Crystal record: Pd3Cd7 (Im-3m)

This crystal was derived from Pd3Ga7 (Im-3m) by replacing Ga by Cd.

The geometry is from r2SCAN (VASP, 450 eV cutoff) under symmetry constraints. Values from PBEsol (VASP) and the machine-learned potential PET-OMat-S follow a separate relaxation.

Computing times, on virtual CPUs of a shared Intel Xeon server
Method | k-points | One run
r2SCAN (VASP) | 6×6×6 | not given
r2SCAN (GPAW) | 6×6×6 | 9.6 min on 8 CPUs
PBEsol (VASP) | 6×6×6 | not given
LAK (VASP) | 6×6×6 | not given
PET-OMat-S | n/a | under 1 s on 1 CPU
One run is the wall time to compute the 20-atom cell from scratch, at fixed geometry with those k-points, plus any analysis of its bands, orbitals and charges, which differs between methods.

A machine-learned potential finds that this structure, once disturbed, distorts and gains at least 51 meV per atom. The density of states is a broadened average over interpolated bands, and can be 20% or more from the value at the Fermi level itself.

The crystal is cubic (Im-3m). Its primitive cell in fractional coordinates:
a, b, c = 8.174, 8.174, 8.174 Å; α, β, γ = 109.47°, 109.47°, 109.47°
Cd 0.75 0.25 0.5
Cd 0.75 0.5 0.25
Cd 0.5 0.25 0.75
Cd 0.25 0.5 0.75
Cd 0.25 0.75 0.5
Cd 0.5 0.75 0.25
Cd 0 0 0.3208
Cd 0 0.3208 0
Cd 0.3208 0 0
Cd 0.6792 0.6792 0.6792
Cd 0 0 0.6792
Cd 0 0.6792 0
Cd 0.6792 0 0
Cd 0.3208 0.3208 0.3208
Pd 0.6517 0.6517 0
Pd 0.3483 0 0.3483
Pd 0 0.3483 0.3483
Pd 0.3483 0.3483 0
Pd 0.6517 0 0.6517
Pd 0 0.6517 0.6517

Property | r2SCAN | PBEsol | PET-OMat-S
Formation energy (eV/atom) | −0.204 | −0.155 | −0.202
Volume per atom (Å³) | 21.02 | 20.40 | 21.82
Bulk modulus (GPa) | n/a | n/a | 61
Density of states within 0.4 eV of E_F (states/eV per atom) | 0.37 | 0.38 | n/a

It has no band gap in r2SCAN.

At 0 K, PET-OMat-S finds it unstable, with imaginary vibration at the zone centre (down to 29i cm⁻¹).